Computed properties of Pb5CdTe6 (C2/m)

The starting structure is that of PbTe (Fm-3m), with 1/6 of the Pb replaced by Cd in one ordered arrangement.

PBE: plane-wave DFT (our DFT code), gave the structure
HSEsol: hybrid DFT (our DFT code), at the PBE geometry
PET-MAD-S 1.6: machine-learned potential, relaxed for itself

Computing times, on virtual CPUs of a shared Intel Xeon (Granite Rapids) server
Method | k-points | One run
PBE (our DFT code) | 5×3×5 | 3.3 min on 1 CPU
LAK (VASP) | 5×3×5 | not given
HSEsol (our DFT code) | 3×2×3 | 8.9 min on 2 CPUs
PET-MAD-S 1.6 | n/a | under 1 s on 1 CPU
One run is the wall time to compute the 12-atom cell from scratch, at fixed geometry with those k-points, plus any analysis of its bands, orbitals and charges, which differs between methods.

The HSEsol k-mesh misses a band edge, which was reached by a step of 0.14 eV along the PBE bands. Spin-orbit coupling is left out of the properties listed below, though the crystal holds Pb and Te.

Band gap (eV): PBE gives 0.67, HSEsol gives 1.01
Formation energy (eV/atom): PBE gives −0.384, PET-MAD-S 1.6 gives −0.504
Volume per atom (Å³): PBE gives 34.26, PET-MAD-S 1.6 gives 33.89
Bulk modulus (GPa): PET-MAD-S 1.6 gives 39
Highest TO phonon at Γ (cm⁻¹): PBE gives 112, PET-MAD-S 1.6 gives 113

In PBE the gap is indirect; the valence edge is mainly Te p; the conduction edge is mainly Pb p, Cd s and Te p. The tight-binding model GFN1-xTB disagrees on the bulk modulus, giving 73 GPa.

At 0 K, PBE finds no imaginary vibration at the zone centre.

data_Pb5CdTe6
_symmetry_space_group_name_H-M 'C2/m'
_symmetry_Int_Tables_number 12
_cell_length_a 23.84
_cell_length_b 4.597
_cell_length_c 7.955
_cell_angle_alpha 90
_cell_angle_beta 109.39
_cell_angle_gamma 90
loop_
_atom_site_label
_atom_site_fract_x
_atom_site_fract_y
_atom_site_fract_z
Cd1 0 0.5 0
Te1 0.0765 0 0.9235
Te2 0.5809 0 0.4013
Te3 0.7518 0 0.2452
Pb1 0 0 0.5
Pb2 0.337 0 0.1689
Pb3 0.1667 0 0.3316

Cd has 6 Te at 3.12 to 3.13 Å.